Relaxed structures: MgS

The crystal structure of MgS was changed from rocksalt to zinc blende, wurtzite or Cmc21. The composition was held, and the atoms and the lattice relaxed within each structure's symmetry.

MgS (Fm-3m), relaxed in PBE (CP2K):
{"group": "Fm-3m", "cell": {"a": 5.264}, "sites": [["Mg", "4a", 0, 0, 0], ["S", "4b", 0, 0, 0.5]]}

MgS (F-43m), relaxed in PBE (CP2K):
{"group": "F-43m", "cell": {"a": 5.742}, "sites": [["Mg", "4a", 0, 0, 0], ["S", "4c", 0.25, 0.25, 0.25]]}
